Relaxed structures: LaLuO3

The outermost plane of La on both faces of a (11-20) film of LaLuO3 was replaced by Al, Sc or Y. The film has 20 atoms in its cell. They relaxed, at the in-plane lattice that an earlier step gave it.

A (11-20) film of LaLuO3, about 8 Å thick (on the ordered crystal's own axes), relaxed in PBE (VASP):
20
Lattice="5.9961 0 0 0 6.5194 0 0 0 18.646" pbc="T T F"
La 1.641 3.44 6.314
O 3.949 3.384 6.372
O 2.366 5.558 6.505
O 5.637 0.759 6.883
Lu 4.465 5.471 6.997
Lu 4.346 2.127 8.035
O 2.155 2.159 8.061
O 0.132 4.335 8.052
La 1.392 6.499 8.398
O 3.897 6.471 8.763
O 3.897 3.211 9.883
La 1.392 3.239 10.248
O 0.132 1.075 10.594
O 2.155 5.419 10.585
Lu 4.346 5.387 10.611
Lu 4.465 2.211 11.649
O 5.637 4.019 11.763
O 2.366 2.298 12.141
O 3.949 0.124 12.274
La 1.641 0.18 12.332

A (11-20) film of LaLuO3, about 8 Å thick (on the ordered crystal's own axes), with Al for the outermost La, relaxed in PBE (VASP):
20
Lattice="5.9961 0 0 0 6.5194 0 0 0 19.0188" pbc="T T F"
O 3.348 3.857 6.209
O 5.31 0.598 7.032
Al 1.813 3.857 7.084
O 0.024 3.857 7.151
Lu 4.416 2.37 7.473
Lu 4.416 5.344 7.472
O 2.235 2.408 8.097
O 2.235 5.308 8.095
La 1.008 0.598 8.936
O 5.176 2.227 9.51
O 5.176 5.487 9.509
La 1.008 3.857 10.082
O 2.235 2.048 10.924
O 2.235 5.668 10.921
Lu 4.416 2.085 11.547
Lu 4.416 5.63 11.546
O 0.024 0.597 11.867
Al 1.813 0.598 11.935
O 5.31 3.857 11.987
O 3.348 0.597 12.81

A (11-20) film of LaLuO3, about 8 Å thick (on the ordered crystal's own axes), with Sc for the outermost La, relaxed in PBE (VASP):
20
Lattice="5.9961 0 0 0 6.5194 0 0 0 19.0188" pbc="T T F"
O 3.799 3.364 6.601
O 2.357 5.497 6.781
Sc 1.815 3.59 6.855
O 5.608 0.731 7.066
Lu 4.486 5.433 7.174
O 0.176 4.285 8.108
Lu 4.328 2.105 8.195
O 2.109 2.206 8.283
La 1.364 0.023 8.551
O 3.939 6.45 8.959
O 3.939 3.19 10.06
La 1.364 3.282 10.468
O 2.109 5.466 10.735
Lu 4.328 5.365 10.824
O 0.176 1.025 10.911
Lu 4.486 2.174 11.845
O 5.608 3.991 11.953
Sc 1.815 0.33 12.164
O 2.357 2.237 12.237
O 3.799 0.104 12.418

A (11-20) film of LaLuO3, about 8 Å thick (on the ordered crystal's own axes), with Y for the outermost La, relaxed in PBE (VASP):
20
Lattice="5.9961 0 0 0 6.5194 0 0 0 19.0188" pbc="T T F"
O 3.878 3.374 6.578
Y 1.704 3.497 6.684
O 2.357 5.538 6.714
O 5.631 0.764 7.056
Lu 4.468 5.461 7.16
Lu 4.342 2.125 8.21
O 0.149 4.305 8.156
O 2.139 2.171 8.286
La 1.385 6.51 8.555
O 3.927 6.458 8.941
O 3.927 3.198 10.078
La 1.385 3.25 10.464
O 2.139 5.431 10.733
Lu 4.342 5.385 10.809
O 0.149 1.045 10.863
Lu 4.468 2.202 11.859
O 5.631 4.023 11.962
Y 1.704 0.237 12.335
O 2.357 2.278 12.305
O 3.878 0.114 12.441
